Relaxed structures from a DFT study of Br on Se's site in GeAsSe (Pnna)

They can include metastable forms and reference structures, such as a clean host or a free molecule. Learned potentials proposed many of the starting structures, and made any amorphous part.

A periodic cell (GeAsSe), relaxed in r2SCAN+rVV10:
{"group": "P-1", "cell": {"a": 5.086, "b": 10.189, "c": 11.909, "alpha": 90.0, "beta": 90.0, "gamma": 90.0}, "sites": [["As", "2i", 0.072, 0.5883, 0.8671], ["As", "2i", 0.078, 0.9164, 0.6296], ["As", "2i", 0.4154, 0.4189, 0.8695], ["As", "2i", 0.4229, 0.0884, 0.6315], ["Ge", "2i", 0.2044, 0.2514, 0.7516], ["Ge", "2i", 0.2495, 0.9984, 0.2344], ["Ge", "2i", 0.2537, 0.4997, 0.2669], ["Ge", "2i", 0.2927, 0.7518, 0.7488], ["Se", "2i", 0.0719, 0.6568, 0.3901], ["Se", "2i", 0.0747, 0.8414, 0.1087], ["Se", "2i", 0.4272, 0.1563, 0.1112], ["Se", "2i", 0.4333, 0.3437, 0.3914]]}

A periodic cell (16 As, 1 Br, 16 Ge and 15 Se atoms, charge +1), relaxed in r2SCAN+rVV10:
48
Lattice="10.1717 0 0 0 10.1885 0 0 0 11.9088" pbc="T T T"
Se 2.189 1.601 1.29
Se 7.247 1.587 1.314
Se 5.534 8.546 1.329
Se 0.433 8.55 1.292
As 9.751 4.192 1.491
As 3.003 5.947 1.492
As 7.993 5.923 1.502
As 4.729 4.192 1.556
Ge 1.289 0.011 2.78
Ge 6.356 0.005 2.815
Ge 8.998 7.734 2.795
Ge 3.599 2.535 2.97
Ge 8.666 2.547 2.965
Ge 1.318 4.987 3.01
Ge 4.062 7.627 2.967
Ge 6.351 5.088 3.184
As 4.65 0.84 4.418
As 9.78 0.875 4.382
As 2.915 9.272 4.394
As 8.037 9.301 4.426
Se 2.156 3.51 4.625
Br 0.307 6.615 4.574
Se 7.31 3.524 4.659
Se 5.425 6.668 4.667
Se 2.866 6.699 7.231
Se 7.949 6.674 7.233
Se 4.712 3.511 7.253
Se 9.792 3.498 7.268
As 2.155 0.927 7.508
As 7.24 0.921 7.509
As 5.488 9.349 7.498
As 0.411 9.352 7.5
Ge 3.785 5.111 8.718
Ge 8.875 5.107 8.731
Ge 6.117 2.574 8.941
Ge 1.488 7.666 8.917
Ge 6.57 7.661 8.909
Ge 1.036 2.57 8.953
Ge 3.809 0.024 9.107
Ge 8.899 0.021 9.102
As 2.113 4.279 10.35
As 0.363 6.001 10.321
As 5.447 5.997 10.315
As 7.196 4.273 10.351
Se 4.705 1.617 10.602
Se 9.788 1.609 10.609
Se 2.912 8.604 10.584
Se 7.998 8.597 10.569

A periodic cell (16 As, 1 Br, 16 Ge and 15 Se atoms, charge -1), relaxed in r2SCAN+rVV10:
48
Lattice="10.1717 0 0 0 10.1885 0 0 0 11.9088" pbc="T T T"
Se 2.212 1.552 1.38
Se 7.148 1.636 1.38
As 8.028 5.829 1.408
Se 0.809 8.296 1.413
Se 5.302 8.697 1.377
As 4.702 4.172 1.643
As 9.822 4.2 1.59
As 2.965 5.953 1.645
Ge 8.53 8.332 1.697
Ge 1.311 10.097 2.842
Ge 6.296 0.035 2.93
Ge 8.692 2.512 2.976
Ge 3.567 2.544 3.053
Ge 6.433 5.107 3.129
Ge 4.026 7.643 3.082
Ge 1.256 5.099 3.205
As 8.094 9.073 4.158
As 9.716 0.738 4.35
As 4.649 0.923 4.533
As 2.944 9.315 4.531
Se 2.14 3.502 4.701
Se 7.353 3.542 4.661
Br 0.303 6.612 4.74
Se 5.512 6.674 4.66
Se 4.689 3.522 7.211
Se 9.828 3.514 7.302
Se 2.889 6.674 7.272
Se 8.023 6.688 7.269
As 7.246 0.887 7.42
As 5.497 9.304 7.398
As 2.123 0.903 7.511
As 0.399 9.309 7.503
Ge 3.809 5.086 8.747
Ge 6.148 2.574 8.845
Ge 8.9 5.105 8.782
Ge 1.514 7.664 8.948
Ge 6.563 7.654 8.884
Ge 3.854 0.007 9.029
Ge 1.043 2.55 8.987
Ge 8.876 0.025 9.074
As 5.486 5.967 10.324
As 2.143 4.249 10.394
As 7.205 4.215 10.356
As 0.403 5.991 10.367
Se 4.736 1.615 10.518
Se 9.76 1.598 10.618
Se 2.969 8.638 10.557
Se 7.894 8.682 10.576

A periodic cell (16 As, 1 Br, 16 Ge and 15 Se atoms, atomic moments summing to 0.6 μB), relaxed in r2SCAN+rVV10:
48
Lattice="10.1717 0 0 0 10.1885 0 0 0 11.9088" pbc="T T T"
Se 2.166 1.517 1.283
Se 7.304 1.597 1.29
As 3.143 5.855 1.343
Se 5.544 8.602 1.251
Se 0.449 8.437 1.38
As 4.798 4.083 1.51
As 9.831 4.178 1.473
As 8.046 5.894 1.492
Ge 6.345 0.037 2.768
Ge 4.104 7.576 2.841
Ge 1.298 10.131 2.807
Ge 8.748 2.54 2.936
Ge 8.988 7.666 2.902
Ge 3.548 2.53 2.951
Ge 1.348 5.219 2.963
Ge 6.394 5.019 3.12
As 2.974 9.197 4.345
As 4.636 0.832 4.377
As 9.784 0.847 4.382
As 7.981 9.333 4.386
Se 2.138 3.591 4.537
Se 7.357 3.489 4.629
Se 5.465 6.637 4.568
Br 0.021 6.729 4.845
Se 2.868 6.693 7.237
Se 4.698 3.518 7.293
Se 9.784 3.53 7.28
Se 7.871 6.663 7.283
As 7.215 0.938 7.521
As 2.159 0.958 7.516
As 0.417 9.384 7.498
As 5.478 9.355 7.522
Ge 3.777 5.13 8.756
Ge 8.85 5.115 8.764
Ge 1.479 7.678 8.906
Ge 1.026 2.595 8.962
Ge 6.105 2.583 8.983
Ge 6.547 7.681 8.963
Ge 3.794 0.035 9.124
Ge 8.893 0.035 9.097
As 0.348 6.032 10.333
As 2.09 4.302 10.375
As 7.182 4.284 10.404
As 5.432 6.011 10.366
Se 4.697 1.605 10.637
Se 9.77 1.628 10.606
Se 2.895 8.604 10.586
Se 8.024 8.612 10.585

A periodic cell (32 As, 1 Br, 32 Ge and 31 Se atoms, charge +1), relaxed in r2SCAN+rVV10:
96
Lattice="10.1717 10.1885 0 10.1717 -10.1885 0 10.1717 0 -11.9088" pbc="T T T"
Se 15.653 -1.61 -10.59
Se 20.776 -1.648 -10.599
Se 25.804 -1.616 -10.61
Se 12.361 1.6 -10.59
Se 17.453 1.575 -10.588
Se 22.533 1.572 -10.614
Se 27.596 1.573 -10.611
Se 20.719 8.592 -10.611
As 14.863 -5.986 -10.369
As 19.923 -6.011 -10.406
As 18.165 -4.265 -10.413
As 13.126 -4.23 -10.367
As 23.341 -4.225 -10.404
As 14.902 4.2 -10.354
As 19.969 4.214 -10.364
As 18.22 5.957 -10.367
Ge 19.162 -2.459 -9.11
Ge 11.449 -0.01 -9.116
Ge 16.525 0.003 -9.099
Ge 21.635 0.005 -9.107
Ge 26.705 -0.021 -9.116
Ge 18.832 -7.67 -8.947
Ge 21.675 -5.214 -8.891
Ge 14.215 -2.557 -8.935
Ge 24.406 -2.554 -8.927
Ge 13.786 2.537 -8.929
Ge 23.933 2.538 -8.941
Ge 18.862 2.557 -8.934
Ge 19.307 7.639 -8.941
Ge 16.507 -5.103 -8.755
Ge 21.625 5.1 -8.756
Ge 16.559 5.098 -8.748
As 8.035 -0.88 -7.507
As 13.119 -0.88 -7.507
As 18.225 -0.868 -7.489
As 23.303 -0.873 -7.506
As 9.778 0.869 -7.517
As 14.863 0.87 -7.484
As 19.967 0.883 -7.513
As 25.041 0.871 -7.512
Se 17.46 -6.671 -7.277
Br 20.668 -3.573 -7.335
Se 10.548 -3.491 -7.27
Se 15.642 -3.49 -7.268
Se 12.349 3.515 -7.27
Se 17.456 3.504 -7.261
Se 22.526 3.496 -7.277
Se 15.63 6.68 -7.255
Se 7.981 -3.502 -4.652
Se 13.067 -3.505 -4.65
Se 14.884 3.51 -4.657
Se 14.883 -6.694 -4.647
Se 18.141 -3.516 -4.639
Se 9.794 3.497 -4.64
Se 19.965 3.495 -4.65
Se 13.054 6.693 -4.644
As 5.475 -0.868 -4.403
As 10.558 -0.87 -4.412
As 15.642 -0.877 -4.401
As 20.737 -0.871 -4.395
As 7.221 0.88 -4.408
As 12.302 0.878 -4.41
As 17.39 0.869 -4.409
As 22.481 0.877 -4.401
Ge 8.884 -5.095 -3.167
Ge 13.974 -5.096 -3.164
Ge 13.965 5.095 -3.165
Ge 8.887 5.091 -3.149
Ge 11.21 -7.635 -2.98
Ge 6.572 -2.543 -2.988
Ge 11.656 -2.542 -2.992
Ge 16.74 -2.542 -2.975
Ge 6.127 2.553 -2.976
Ge 11.215 2.552 -2.973
Ge 16.292 2.553 -2.989
Ge 11.656 7.649 -2.968
Ge 3.811 0.009 -2.796
Ge 8.894 0.009 -2.805
Ge 13.973 0.009 -2.804
Ge 19.064 0.006 -2.8
As 12.301 -5.956 -1.556
As 10.554 -4.213 -1.574
As 15.637 -4.215 -1.561
As 17.381 4.235 -1.561
As 10.554 5.975 -1.552
As 15.634 5.98 -1.569
As 7.213 4.229 -1.543
As 12.303 4.232 -1.547
Se 9.798 -8.588 -1.312
Se 2.9 -1.581 -1.31
Se 7.982 -1.585 -1.324
Se 13.062 -1.584 -1.321
Se 18.153 -1.585 -1.316
Se 4.713 1.605 -1.307
Se 9.799 1.598 -1.31
Se 14.882 1.604 -1.319

A periodic cell (32 As, 32 Ge and 32 Se atoms), relaxed in r2SCAN+rVV10:
96
Lattice="10.1717 10.1885 0 10.1717 -10.1885 0 10.1717 0 -11.9088" pbc="T T T"
Se 15.632 -1.605 -10.602
Se 20.718 -1.605 -10.602
Se 25.804 -1.605 -10.602
Se 12.364 1.582 -10.597
Se 17.45 1.582 -10.597
Se 22.536 1.582 -10.597
Se 27.621 1.582 -10.598
Se 20.718 8.583 -10.602
As 14.875 -5.975 -10.354
As 19.96 -5.975 -10.355
As 13.128 -4.231 -10.365
As 18.214 -4.231 -10.365
As 23.3 -4.231 -10.365
As 14.875 4.213 -10.355
As 19.961 4.213 -10.355
As 18.214 5.957 -10.365
Ge 11.451 -0.008 -9.113
Ge 16.537 -0.008 -9.113
Ge 21.623 -0.008 -9.113
Ge 26.709 -0.008 -9.113
Ge 18.858 -7.645 -8.934
Ge 14.218 -2.554 -8.934
Ge 19.303 -2.554 -8.934
Ge 24.389 -2.554 -8.934
Ge 13.772 2.544 -8.934
Ge 18.858 2.544 -8.934
Ge 23.944 2.544 -8.934
Ge 19.303 7.635 -8.934
Ge 16.542 -5.094 -8.756
Ge 21.628 -5.093 -8.756
Ge 16.542 5.095 -8.756
Ge 21.628 5.095 -8.756
As 8.04 -0.873 -7.508
As 13.126 -0.873 -7.508
As 18.212 -0.873 -7.508
As 23.298 -0.873 -7.508
As 9.786 0.875 -7.51
As 14.872 0.875 -7.51
As 19.958 0.875 -7.51
As 25.044 0.875 -7.51
Se 17.452 -6.682 -7.268
Se 10.549 -3.499 -7.267
Se 15.636 -3.499 -7.266
Se 20.721 -3.499 -7.267
Se 12.366 3.507 -7.268
Se 17.452 3.507 -7.268
Se 22.538 3.507 -7.268
Se 15.635 6.69 -7.267
Se 14.88 -6.69 -4.642
Se 7.977 -3.507 -4.641
Se 13.063 -3.507 -4.641
Se 18.149 -3.507 -4.641
Se 9.794 3.499 -4.642
Se 14.88 3.499 -4.642
Se 19.966 3.499 -4.642
Se 13.063 6.682 -4.641
As 5.471 -0.875 -4.399
As 10.557 -0.875 -4.399
As 15.643 -0.875 -4.399
As 20.729 -0.875 -4.399
As 7.217 0.873 -4.401
As 12.303 0.873 -4.401
As 17.389 0.873 -4.401
As 22.475 0.873 -4.401
Ge 8.887 -5.095 -3.153
Ge 13.973 -5.095 -3.153
Ge 8.887 5.093 -3.153
Ge 13.973 5.093 -3.153
Ge 11.212 -7.635 -2.975
Ge 6.571 -2.544 -2.975
Ge 11.657 -2.544 -2.975
Ge 16.743 -2.544 -2.975
Ge 6.126 2.554 -2.975
Ge 11.212 2.554 -2.975
Ge 16.298 2.554 -2.975
Ge 11.657 7.645 -2.975
Ge 3.807 0.008 -2.796
Ge 8.892 0.008 -2.796
Ge 13.978 0.008 -2.796
Ge 19.064 0.008 -2.796
As 10.555 -4.214 -1.554
As 15.641 -4.214 -1.554
As 10.555 5.975 -1.554
As 15.641 5.975 -1.554
As 12.301 -5.957 -1.544
As 7.215 4.231 -1.544
As 12.301 4.231 -1.544
As 17.387 4.231 -1.544
Se 9.797 -8.583 -1.307
Se 2.894 -1.582 -1.311
Se 7.98 -1.582 -1.311
Se 13.066 -1.582 -1.311
Se 18.151 -1.582 -1.311
Se 4.711 1.605 -1.307
Se 9.797 1.605 -1.307
Se 14.883 1.605 -1.307

A periodic cell (32 As, 1 Br, 32 Ge and 31 Se atoms, charge -1), relaxed in r2SCAN+rVV10:
96
Lattice="10.1717 10.1885 0 10.1717 -10.1885 0 10.1717 0 -11.9088" pbc="T T T"
Se 25.802 -1.601 -10.567
Se 15.464 -1.483 -10.56
Se 22.555 1.544 -10.583
Se 12.378 1.573 -10.563
Se 27.619 1.595 -10.602
Se 20.704 8.595 -10.588
As 18.159 -4.307 -10.509
Se 21.125 -1.904 -10.519
Se 17.321 1.617 -10.542
As 14.847 -5.955 -10.343
As 19.967 -5.936 -10.34
As 13.094 -4.23 -10.346
As 23.311 -4.207 -10.274
As 14.872 4.191 -10.274
As 19.945 4.183 -10.346
As 18.2 5.931 -10.347
Ge 18.679 -1.836 -10.225
Ge 21.662 -0.097 -9.115
Ge 11.43 -0.001 -9.085
Ge 26.713 0.014 -9.106
Ge 16.456 0.027 -8.993
Ge 18.853 -7.614 -8.941
Ge 14.147 -2.541 -8.891
Ge 24.425 -2.541 -8.856
Ge 18.845 2.49 -8.937
Ge 13.731 2.551 -8.863
Ge 23.93 2.554 -8.929
Ge 19.285 7.629 -8.93
Ge 16.566 -5.033 -8.803
Ge 21.589 -5.056 -8.723
Ge 16.559 5.059 -8.708
Ge 21.603 5.074 -8.746
As 18.271 -1.103 -7.776
As 19.9 0.725 -7.594
As 8.033 -0.867 -7.503
As 9.759 0.896 -7.505
As 25.071 0.918 -7.494
As 13.052 -0.878 -7.435
As 23.35 -0.837 -7.449
As 14.786 0.888 -7.402
Se 17.436 -6.643 -7.295
Se 10.522 -3.513 -7.261
Se 15.617 -3.484 -7.277
Se 22.511 3.491 -7.257
Br 20.677 -3.542 -7.173
Se 12.287 3.513 -7.236
Se 17.503 3.484 -7.226
Se 15.686 6.68 -7.219
Se 14.849 3.499 -4.68
Se 14.868 -6.678 -4.65
Se 8.003 -3.504 -4.644
Se 13.046 -3.513 -4.647
Se 18.159 -3.506 -4.64
Se 9.777 3.484 -4.621
Se 19.99 3.504 -4.631
Se 13.09 6.693 -4.616
As 15.669 -0.879 -4.451
As 17.415 0.865 -4.461
As 5.459 -0.868 -4.425
As 10.566 -0.867 -4.405
As 20.736 -0.876 -4.398
As 7.199 0.891 -4.44
As 12.296 0.891 -4.418
As 22.473 0.879 -4.402
Ge 13.966 -5.088 -3.153
Ge 8.894 -5.092 -3.145
Ge 8.883 5.094 -3.143
Ge 13.989 5.085 -3.148
Ge 11.219 -7.636 -2.958
Ge 6.558 -2.55 -3.005
Ge 11.667 -2.527 -2.97
Ge 16.74 -2.54 -2.991
Ge 11.208 2.546 -2.958
Ge 6.119 2.56 -2.992
Ge 16.316 2.562 -3.048
Ge 11.661 7.643 -2.969
Ge 14.006 0.015 -2.854
Ge 3.803 0.003 -2.804
Ge 8.872 0.016 -2.831
Ge 19.058 0.014 -2.811
As 15.635 -4.203 -1.557
As 17.395 4.2 -1.557
As 15.662 5.955 -1.556
As 12.307 -5.95 -1.53
As 10.562 -4.2 -1.547
As 7.201 4.231 -1.543
As 12.305 4.228 -1.54
As 10.556 5.971 -1.548
Se 14.915 1.603 -1.365
Se 9.789 -8.589 -1.305
Se 2.879 -1.564 -1.301
Se 13.118 -1.561 -1.349
Se 18.133 -1.565 -1.32
Se 7.902 -1.519 -1.322
Se 4.706 1.607 -1.323
Se 9.785 1.58 -1.306

A periodic cell (32 As, 1 Br, 32 Ge and 31 Se atoms, atomic moments summing to 0.6 μB), relaxed in r2SCAN+rVV10:
96
Lattice="10.1717 10.1885 0 10.1717 -10.1885 0 10.1717 0 -11.9088" pbc="T T T"
Se 25.875 -1.611 -10.657
As 23.481 -4.337 -10.572
Se 15.648 -1.615 -10.599
Se 12.392 1.536 -10.636
Se 17.496 1.542 -10.613
Se 22.518 1.509 -10.604
Se 27.645 1.579 -10.6
Se 20.744 8.554 -10.609
Se 20.778 -1.766 -10.489
As 19.972 -6.016 -10.423
As 13.143 -4.258 -10.368
As 18.195 -4.282 -10.377
As 15.002 4.095 -10.403
As 19.995 4.19 -10.37
As 25.041 4.165 -10.371
As 18.251 5.936 -10.382
Ge 24.44 -2.623 -9.051
Ge 21.642 -0.065 -9.079
Ge 11.479 -0.03 -9.133
Ge 16.515 0.01 -9.115
Ge 26.742 -0.031 -9.134
Ge 21.715 -5.01 -8.962
Ge 13.767 2.536 -8.96
Ge 23.937 2.487 -8.955
Ge 18.902 -7.653 -8.949
Ge 14.234 -2.578 -8.941
Ge 19.166 -2.546 -8.945
Ge 18.893 2.519 -8.949
Ge 19.328 7.611 -8.939
Ge 16.529 -5.149 -8.764
Ge 16.59 5.049 -8.783
Ge 21.647 5.072 -8.757
As 23.352 -0.967 -7.552
As 8.066 -0.889 -7.519
As 13.136 -0.901 -7.514
As 18.169 -0.851 -7.491
As 19.965 0.845 -7.506
As 25.05 0.817 -7.531
As 9.816 0.858 -7.53
As 14.854 0.873 -7.51
Se 12.333 3.571 -7.386
Se 17.482 -6.711 -7.278
Se 10.561 -3.53 -7.265
Se 15.649 -3.533 -7.279
Se 17.486 3.471 -7.279
Se 22.547 3.463 -7.283
Se 15.648 6.648 -7.327
Br 20.397 -3.464 -7.038
Se 7.976 -3.513 -4.651
Se 9.779 3.508 -4.653
Se 14.877 3.499 -4.664
Se 19.973 3.5 -4.658
Se 13.047 6.677 -4.666
Se 14.893 -6.691 -4.638
Se 13.076 -3.509 -4.639
Se 18.087 -3.512 -4.608
As 5.486 -0.877 -4.404
As 10.56 -0.883 -4.414
As 15.632 -0.879 -4.386
As 20.735 -0.86 -4.404
As 7.225 0.876 -4.409
As 12.297 0.876 -4.42
As 17.378 0.867 -4.405
As 22.486 0.875 -4.411
Ge 8.886 -5.102 -3.164
Ge 13.963 5.093 -3.176
Ge 13.981 -5.098 -3.149
Ge 8.87 5.092 -3.148
Ge 11.216 -7.635 -2.989
Ge 6.574 -2.551 -2.981
Ge 11.659 -2.547 -2.983
Ge 6.133 2.549 -2.97
Ge 11.203 2.558 -2.996
Ge 16.287 2.555 -2.988
Ge 11.654 7.645 -2.992
Ge 16.717 -2.537 -2.936
Ge 3.813 0.003 -2.806
Ge 8.896 -0.003 -2.809
Ge 13.961 0.018 -2.799
Ge 19.063 0.01 -2.803
As 12.303 -5.961 -1.553
As 10.554 -4.22 -1.566
As 12.293 4.233 -1.564
As 17.379 4.232 -1.557
As 10.55 5.98 -1.567
As 15.627 5.973 -1.57
As 15.63 -4.222 -1.526
As 7.211 4.226 -1.529
Se 9.798 -8.578 -1.321
Se 2.898 -1.591 -1.329
Se 7.992 -1.595 -1.322
Se 13.055 -1.578 -1.313
Se 18.16 -1.568 -1.303
Se 4.715 1.594 -1.309
Se 9.799 1.598 -1.325
Se 14.871 1.614 -1.315

A periodic cell (16 As, 1 Br, 16 Ge and 15 Se atoms, charge -1), relaxed in r2SCAN+rVV10:
48
Lattice="10.1717 0 0 0 10.1885 0 0 0 11.9088" pbc="T T T"
Se 7.224 1.475 1.286
As 9.747 3.955 1.341
Se 5.347 8.615 1.259
Se 2.191 1.542 1.379
As 8.137 5.785 1.413
As 2.985 5.915 1.422
Se 0.621 8.461 1.397
As 4.666 4.143 1.51
Ge 6.38 10.069 2.801
Ge 8.687 2.409 2.901
Ge 1.074 5.199 2.873
Ge 3.998 7.595 2.929
Ge 1.329 10.14 2.892
Ge 3.543 2.594 3.041
Ge 6.401 5.032 3.006
Ge 9.533 7.202 3.016
As 8.096 9.012 4.261
As 9.692 0.715 4.384
As 4.733 0.883 4.417
Se 2.068 3.723 4.538
Se 5.518 6.638 4.512
As 3.025 9.291 4.478
Se 7.338 3.503 4.553
Br 0.418 7.054 5.32
Se 4.68 3.568 7.328
Se 9.794 3.582 7.309
Se 7.819 6.674 7.322
Se 2.987 6.731 7.358
As 7.198 0.899 7.5
As 0.425 9.478 7.535
As 2.16 1.042 7.567
As 5.455 9.327 7.562
Ge 8.844 5.152 8.794
Ge 3.801 5.13 8.882
Ge 1.491 7.74 8.925
Ge 0.999 2.644 9.021
Ge 6.122 2.576 8.958
Ge 6.524 7.67 9.037
Ge 3.79 0.069 9.147
Ge 8.869 0.052 9.127
As 7.21 4.25 10.43
As 0.337 6.1 10.351
As 2.049 4.342 10.459
As 5.473 5.985 10.483
Se 4.715 1.633 10.642
Se 9.701 1.673 10.63
Se 8.016 8.629 10.633
Se 2.852 8.687 10.632

A periodic cell (16 As, 1 Br, 16 Ge and 15 Se atoms, charge -1), relaxed in r2SCAN+rVV10:
48
Lattice="10.1717 0 0 0 10.1885 0 0 0 11.9088" pbc="T T T"
Se 5.36 8.613 1.247
Se 7.232 1.477 1.308
Se 2.193 1.542 1.402
As 9.773 3.936 1.354
As 8.163 5.768 1.418
As 3.028 5.874 1.416
Se 0.612 8.463 1.381
As 4.702 4.101 1.535
Ge 6.391 10.053 2.805
Ge 8.71 2.393 2.921
Ge 1.115 5.186 2.869
Ge 4.024 7.57 2.909
Ge 1.325 10.124 2.894
Ge 6.433 5.021 3.011
Ge 9.562 7.175 3.011
Ge 3.555 2.568 3.073
As 8.111 8.996 4.263
As 9.705 0.702 4.406
As 4.743 0.848 4.44
Se 5.552 6.647 4.499
As 3.025 9.255 4.457
Se 7.362 3.496 4.569
Se 2.099 3.725 4.565
Br 0.374 6.994 5.355
Se 4.686 3.577 7.319
Se 9.762 3.581 7.313
Se 7.797 6.699 7.342
Se 2.986 6.748 7.352
As 7.183 0.897 7.533
As 0.394 9.462 7.514
As 2.127 1.03 7.56
As 5.438 9.326 7.555
Ge 8.819 5.16 8.799
Ge 3.798 5.141 8.866
Ge 1.482 7.751 8.916
Ge 0.981 2.648 9.011
Ge 6.112 2.597 8.966
Ge 3.78 0.089 9.133
Ge 8.872 0.054 9.135
Ge 6.5 7.688 9.057
As 0.33 6.106 10.339
As 2.041 4.349 10.431
As 7.191 4.266 10.44
As 5.448 5.993 10.492
Se 4.685 1.663 10.634
Se 9.714 1.671 10.637
Se 8.006 8.644 10.644
Se 2.828 8.722 10.621

A periodic cell (16 As, 1 Br, 16 Ge and 15 Se atoms, charge -1), relaxed in r2SCAN+rVV10:
48
Lattice="10.1717 0 0 0 10.1885 0 0 0 11.9088" pbc="T T T"
Se 7.258 1.491 1.312
Se 5.399 8.62 1.259
Se 2.201 1.564 1.397
As 9.769 3.988 1.375
As 3.037 5.894 1.409
Se 0.61 8.488 1.411
As 4.719 4.126 1.538
As 8.169 5.825 1.478
Ge 6.416 10.073 2.817
Ge 8.715 2.433 2.929
Ge 1.14 5.222 2.88
Ge 4.03 7.592 2.904
Ge 1.33 10.162 2.901
Ge 6.427 5.05 3.038
Ge 3.569 2.587 3.068
Ge 9.572 7.2 3.063
As 8.128 9.043 4.293
As 9.72 0.751 4.42
As 4.753 0.868 4.441
As 3.031 9.277 4.449
Se 5.526 6.664 4.521
Se 7.347 3.507 4.579
Se 2.114 3.744 4.564
Br 0.318 6.953 5.416
Se 4.682 3.591 7.348
Se 9.721 3.591 7.328
Se 7.732 6.703 7.343
Se 3.002 6.778 7.353
As 0.408 9.499 7.493
As 7.175 0.935 7.561
As 2.134 1.075 7.561
As 5.429 9.368 7.573
Ge 8.796 5.195 8.803
Ge 3.792 5.167 8.878
Ge 1.486 7.787 8.899
Ge 6.109 2.632 9.01
Ge 0.966 2.678 9.013
Ge 8.883 0.072 9.127
Ge 6.478 7.719 9.072
Ge 3.773 0.136 9.15
As 0.316 6.155 10.325
As 2.017 4.39 10.425
As 7.185 4.312 10.471
As 5.429 6.027 10.516
Se 9.734 1.669 10.648
Se 8.029 8.65 10.632
Se 2.816 8.753 10.62
Se 4.679 1.691 10.669

A periodic cell (16 As, 1 Br, 16 Ge and 15 Se atoms, atomic moments summing to 0.6 μB), relaxed in r2SCAN+rVV10:
48
Lattice="10.1717 0 0 0 10.1885 0 0 0 11.9088" pbc="T T T"
Se 2.228 1.562 1.343
Se 7.214 1.607 1.32
Se 0.664 8.402 1.256
As 7.999 5.754 1.362
Se 5.427 8.639 1.353
As 4.682 4.19 1.615
As 9.857 4.177 1.56
As 2.966 5.958 1.607
Ge 8.552 8.112 1.943
Ge 1.31 10.103 2.771
Ge 6.309 0.064 2.877
Ge 8.706 2.507 2.946
Ge 3.557 2.556 3.04
Ge 4.075 7.619 3.037
Ge 6.41 5.077 3.14
Ge 1.272 5.093 3.185
As 8.088 9.135 4.196
As 9.755 0.753 4.32
As 4.629 0.884 4.484
As 2.931 9.269 4.45
Se 7.346 3.5 4.635
Se 2.135 3.51 4.699
Br 0.288 6.64 4.664
Se 5.527 6.665 4.657
Se 4.717 3.493 7.218
Se 2.919 6.665 7.245
Se 9.848 3.493 7.263
Se 8.011 6.676 7.256
As 7.29 0.864 7.449
As 2.17 0.897 7.514
As 0.441 9.31 7.51
As 5.532 9.3 7.468
Ge 3.832 5.078 8.732
Ge 8.927 5.088 8.737
Ge 6.165 2.54 8.858
Ge 1.543 7.64 8.929
Ge 6.588 7.621 8.916
Ge 1.066 2.552 8.96
Ge 8.921 -0.001 9.095
Ge 3.863 10.183 9.071
As 7.24 4.198 10.316
As 5.501 5.935 10.335
As 0.415 5.974 10.338
As 2.16 4.245 10.37
Se 4.766 1.596 10.547
Se 9.799 1.596 10.604
Se 3.002 8.578 10.562
Se 7.988 8.605 10.584

A periodic cell (32 As, 1 Br, 32 Ge and 31 Se atoms, atomic moments summing to 0.6 μB), relaxed in r2SCAN+rVV10:
96
Lattice="10.1717 10.1885 0 10.1717 -10.1885 0 10.1717 0 -11.9088" pbc="T T T"
Se 20.967 -1.763 -10.632
Se 25.796 -1.598 -10.579
Se 15.516 -1.496 -10.562
Se 12.354 1.592 -10.56
Se 17.345 1.627 -10.566
Se 22.53 1.567 -10.591
Se 27.602 1.599 -10.598
Se 20.694 8.601 -10.588
As 18.134 -4.361 -10.524
As 19.98 -5.973 -10.351
As 19.94 4.214 -10.356
As 18.188 5.954 -10.353
As 14.837 -5.966 -10.344
As 13.093 -4.225 -10.343
As 23.292 -4.197 -10.308
As 14.845 4.214 -10.297
Ge 18.712 -2.036 -9.913
Ge 21.625 -0.053 -9.128
Ge 11.421 0.001 -9.09
Ge 26.695 0.015 -9.105
Ge 16.434 0.075 -9.023
Ge 18.841 -7.627 -8.938
Ge 14.161 -2.539 -8.903
Ge 24.405 -2.535 -8.883
Ge 18.832 2.54 -8.944
Ge 13.711 2.573 -8.868
Ge 23.91 2.554 -8.924
Ge 19.272 7.643 -8.929
Ge 16.528 -5.058 -8.782
Ge 21.592 -5.063 -8.742
Ge 16.534 5.091 -8.725
Ge 21.592 5.095 -8.74
As 18.233 -0.993 -7.689
As 19.905 0.8 -7.58
As 8.013 -0.864 -7.496
As 13.061 -0.876 -7.456
As 23.302 -0.849 -7.479
As 9.75 0.889 -7.502
As 25.035 0.9 -7.497
As 14.776 0.911 -7.411
Se 17.441 -6.64 -7.285
Se 10.502 -3.501 -7.255
Se 15.632 -3.468 -7.278
Se 22.497 3.501 -7.256
Br 20.673 -3.508 -7.235
Se 12.282 3.541 -7.23
Se 17.467 3.508 -7.243
Se 15.646 6.693 -7.227
Se 13.036 -3.525 -4.66
Se 14.855 3.505 -4.67
Se 14.875 -6.684 -4.648
Se 7.974 -3.496 -4.636
Se 18.14 -3.507 -4.635
Se 9.772 3.491 -4.623
Se 19.976 3.508 -4.64
Se 13.075 6.697 -4.619
As 5.459 -0.872 -4.393
As 10.547 -0.871 -4.395
As 15.653 -0.879 -4.429
As 20.731 -0.871 -4.392
As 7.205 0.879 -4.4
As 12.285 0.883 -4.398
As 17.402 0.864 -4.443
As 22.47 0.882 -4.398
Ge 8.88 -5.093 -3.154
Ge 13.963 -5.093 -3.16
Ge 13.973 5.09 -3.15
Ge 8.876 5.098 -3.143
Ge 11.208 -7.632 -2.966
Ge 6.552 -2.552 -2.974
Ge 11.66 -2.541 -2.983
Ge 16.731 -2.54 -2.977
Ge 6.115 2.561 -2.975
Ge 11.199 2.554 -2.957
Ge 16.3 2.554 -3.031
Ge 11.654 7.648 -2.965
Ge 3.794 0.011 -2.79
Ge 8.88 0.012 -2.795
Ge 13.991 0.011 -2.829
Ge 19.054 0.012 -2.802
As 10.552 -4.209 -1.561
As 15.624 -4.207 -1.555
As 17.382 4.202 -1.563
As 12.3 -5.953 -1.539
As 7.2 4.236 -1.539
As 12.296 4.235 -1.539
As 10.547 5.978 -1.547
As 15.644 5.953 -1.549
Se 9.785 -8.583 -1.307
Se 2.874 -1.565 -1.295
Se 7.947 -1.567 -1.308
Se 13.116 -1.598 -1.349
Se 18.132 -1.569 -1.312
Se 4.693 1.616 -1.309
Se 9.786 1.593 -1.292
Se 14.904 1.601 -1.345
